Relaxed structures: In3P2As

One point defect at a time was put into In3P2As: As-on-P antisite; As vacancy; In vacancy (next to 2 As and 2 P). The perfect cell has 30 atoms. Its lattice was held, and the atoms relaxed.

In3P2As (Cm), relaxed in PBE (VASP):
{"group": "Cm", "cell": {"a": 7.387, "b": 12.801, "c": 4.269, "beta": 125.3}, "sites": [["As", "2a", 0.2486, 0, 0.2488], ["In", "2a", 0.0108, 0.5, 0.0109], ["In", "4b", 0.4947, 0.3291, 0.9945], ["P", "4b", 0.2506, 0.3326, 0.2506]]}

A neutral As-on-P antisite in In3P2As (Cm), 30-atom cell, relaxed in PBE (VASP):
30
Lattice="6.403 6.4005 3.0146 6.403 -6.4005 3.0146 8.5373 0 -6.0291" pbc="T T T"
As 8.551 0.006 -4.526
In 6.414 -0.011 -2.956
In 10.674 0.009 -2.941
In 14.94 -0.001 -2.945
P 6.411 -2.143 -1.503
P 10.663 -2.142 -1.509
P 14.918 -2.143 -1.502
P 6.406 2.134 -1.523
P 10.665 2.138 -1.483
P 14.954 2.135 -1.495
In 4.268 2.139 -0.07
In 4.282 -2.183 -0.031
In 8.54 -2.19 -0.032
In 12.787 -2.19 -0.038
In 17.018 -2.189 0.005
In 8.523 2.183 -0.03
In 12.815 2.195 -0.037
In 17.081 2.179 -0.023
P 8.524 -4.262 1.503
As 4.268 -0.008 1.504
As 8.523 0.001 1.492
As 12.809 0.004 1.479
As 17.069 0.003 1.516
P 8.56 4.258 1.505
In 6.403 -4.212 2.985
In 10.672 0.056 3.042
In 6.466 4.211 3.013
In 14.927 0.001 3.079
As 10.672 -2.139 4.528
P 10.673 2.159 4.529

A neutral As vacancy in In3P2As (Cm), 30-atom cell, spin-polarized, relaxed in PBE (VASP):
29
Lattice="6.403 6.4005 3.0146 6.403 -6.4005 3.0146 8.5373 0 -6.0291" pbc="T T T"
As 8.475 0 -4.527
In 6.295 0 -2.959
In 10.668 0 -2.972
P 6.399 -2.163 -1.487
P 10.688 -2.129 -1.499
P 14.972 -2.108 -1.477
P 10.688 2.129 -1.499
P 14.972 2.108 -1.477
P 6.399 2.163 -1.487
In 4.232 -2.17 -0.044
In 8.55 -2.163 -0.003
In 12.824 -2.161 -0.031
In 17.115 -2.135 -0.008
In 17.115 2.135 -0.008
In 4.232 2.17 -0.044
In 8.55 2.163 -0.003
In 12.824 2.161 -0.031
P 8.477 -4.275 1.486
As 4.318 0 1.507
P 8.477 4.275 1.486
As 8.776 0 1.555
As 16.855 0 1.579
In 6.377 -4.182 2.995
In 11.144 0 3.003
In 14.439 0 2.972
In 6.377 4.182 2.995
In 6.529 0 3.051
P 10.683 -2.131 4.496
P 10.683 2.131 4.496

A neutral In vacancy (next to 2 As and 2 P) in In3P2As (Cm), 30-atom cell, spin-polarized, relaxed in PBE (VASP):
29
Lattice="6.403 6.4005 3.0146 6.403 -6.4005 3.0146 8.5373 0 -6.0291" pbc="T T T"
As 8.538 0 -4.546
In 6.37 0 -2.969
In 10.705 0 -2.95
P 10.697 -2.154 -1.511
P 6.421 -2.136 -1.498
P 14.932 -2.126 -1.492
P 6.421 2.136 -1.498
P 14.932 2.126 -1.492
P 10.697 2.154 -1.511
In 17.122 -2.18 -0.088
In 17.122 2.18 -0.088
In 4.269 -2.219 -0.033
In 8.568 -2.144 0.002
In 12.798 -2.115 0.028
In 8.568 2.144 0.002
In 12.798 2.115 0.028
In 4.269 2.219 -0.033
P 8.521 -4.26 1.508
As 4.346 0 1.502
As 16.992 0 1.491
P 8.521 4.26 1.508
As 8.876 0 1.626
As 12.448 0 1.663
In 6.336 -4.206 2.941
In 6.336 4.206 2.941
In 6.56 0 3.06
In 14.772 0 3.053
P 10.666 -2.055 4.422
P 10.666 2.055 4.422
